Relaxed structures: TiHfCSi

In TiHfCSi at 6 GPa, every Hf atom was replaced by V, Cr or Nb. Each began in the structure of TiHfCSi, and the atoms and the lattice relaxed at 6 GPa within its symmetry.

TiHfCSi (R3m), at 6 GPa, relaxed in PBE (VASP):
{"group": "R3m", "cell": {"a": 3.139, "c": 19.574}, "sites": [["C", "3a", 0, 0, 0.2456], ["Hf", "3a", 0, 0, 0.9788], ["Si", "3a", 0, 0, 0.7543], ["Ti", "3a", 0, 0, 0.5213]]}

TiHfCSi (R3m), at 6 GPa, relaxed in revTPSS (VASP):
{"group": "R3m", "cell": {"a": 3.114, "c": 19.507}, "sites": [["C", "3a", 0, 0, 0.7543], ["Hf", "3a", 0, 0, 0.0209], ["Si", "3a", 0, 0, 0.2459], ["Ti", "3a", 0, 0, 0.479]]}

TiVCSi (R3m), at 6 GPa, relaxed in PBE (VASP):
{"group": "R3m", "cell": {"a": 2.94, "c": 19.143}, "sites": [["C", "3a", 0, 0, 0.7471], ["Si", "3a", 0, 0, 0.2534], ["Ti", "3a", 0, 0, 0.4761], ["V", "3a", 0, 0, 0.0234]]}

TiVCSi (R3m), at 6 GPa, relaxed in revTPSS (VASP):
{"group": "R3m", "cell": {"a": 2.917, "c": 19.087}, "sites": [["C", "3a", 0, 0, 0.7471], ["Si", "3a", 0, 0, 0.2534], ["Ti", "3a", 0, 0, 0.4766], ["V", "3a", 0, 0, 0.0229]]}

TiCrCSi (R3m), at 6 GPa, relaxed in PBE (VASP):
{"group": "R3m", "cell": {"a": 2.924, "c": 18.716}, "sites": [["C", "3a", 0, 0, 0.2558], ["Cr", "3a", 0, 0, 0.9755], ["Si", "3a", 0, 0, 0.744], ["Ti", "3a", 0, 0, 0.5247]]}

TiCrCSi (R3m), at 6 GPa, relaxed in revTPSS (VASP):
{"group": "R3m", "cell": {"a": 2.898, "c": 18.67}, "sites": [["C", "3a", 0, 0, 0.2559], ["Cr", "3a", 0, 0, 0.9759], ["Si", "3a", 0, 0, 0.744], ["Ti", "3a", 0, 0, 0.5242]]}

TiNbCSi (R3m), at 6 GPa, relaxed in PBE (VASP):
{"group": "R3m", "cell": {"a": 3.046, "c": 19.765}, "sites": [["C", "3a", 0, 0, 0.2468], ["Nb", "3a", 0, 0, 0.9781], ["Si", "3a", 0, 0, 0.7518], ["Ti", "3a", 0, 0, 0.5233]]}

TiNbCSi (R3m), at 6 GPa, relaxed in revTPSS (VASP):
{"group": "R3m", "cell": {"a": 3.024, "c": 19.727}, "sites": [["C", "3a", 0, 0, 0.7533], ["Nb", "3a", 0, 0, 0.0216], ["Si", "3a", 0, 0, 0.248], ["Ti", "3a", 0, 0, 0.4771]]}
